Crystal record: Lu4SnGeTe2 (I-4)

This crystal was derived from In2GeTe (I-42d) by replacing In by Lu, then replacing 50% of the Ge by Sn in an ordered pattern.

How was it computed?
HSE06: hybrid DFT (our DFT code), gave the structure
r2SCAN: meta-GGA DFT (our DFT code), relaxed for itself
HISS+SOC: hybrid DFT (our DFT code), at the HSE06 geometry
MACE-MPA-0: machine-learned potential, relaxed for itself

Computing times, on virtual CPUs of a shared AMD EPYC server
Method | k-points | One run
HSE06 (our DFT code) | 5×5×5 | 79 s on 8 CPUs
HSE06 (VASP) | 3×3×3 | not given
r2SCAN (our DFT code) | 5×5×5 | 86 s on 1 CPU
LAK (VASP) | 5×5×5 | not given
OFR2 (VASP) | 5×5×5 | not given
HISS+SOC (our DFT code) | 3×3×3 | 2.8 min on 8 CPUs
MACE-MPA-0 | n/a | under 1 s on 1 CPU
One run is the wall time to compute the 8-atom cell from scratch, at fixed geometry with those k-points, plus any analysis of its bands, orbitals and charges, which differs between methods. Semilocal runs correct the energies, forces and stresses of HSE06 (VASP) for a coarse k-mesh, and a single run's time leaves them out.

A machine-learned potential finds that this structure, once disturbed, distorts and gains at least 502 meV per atom. HISS is a doubly range-separated hybrid on PBE, with exact exchange only at middle range.

What does the calculation predict?
Band gap (eV): HSE06 gives 0.78, r2SCAN gives 0.52, HISS+SOC gives 0.87
Formation energy (eV/atom): HSE06 gives −0.641, r2SCAN gives −0.644, MACE-MPA-0 gives −0.492
Volume per atom (Å³): HSE06 gives 38.13, r2SCAN gives 37.42, MACE-MPA-0 gives 37.74
Harmonic-mean electron mass (m_e): r2SCAN gives 0.951
Harmonic-mean hole mass (m_e): r2SCAN gives 0.58

In HSE06 the gap is direct. PBEsol in our DFT code disagrees on the band gap, giving 0.21 eV. Local-orbital PBEsol in the program SIESTA disagrees on the band gap, giving 0.24 eV.

What is known of its stability?
At 0 K, PBEsol in our DFT code finds it unstable against strain.

Where are the atoms?
The crystal is tetragonal (I-4). Its primitive cell in extended XYZ format, in Å:
8
Lattice="-3.332 3.332 6.8692 3.332 -3.332 6.8692 3.332 3.332 -6.8692" pbc="T T T"
Sn 0 3.332 3.435
Ge 0 0 0
Lu 1.75 1.851 5.22
Lu 1.851 -1.75 8.518
Lu 1.582 1.481 -1.649
Lu 1.481 5.082 1.649
Te 3.332 0 3.435
Te 0 0 6.869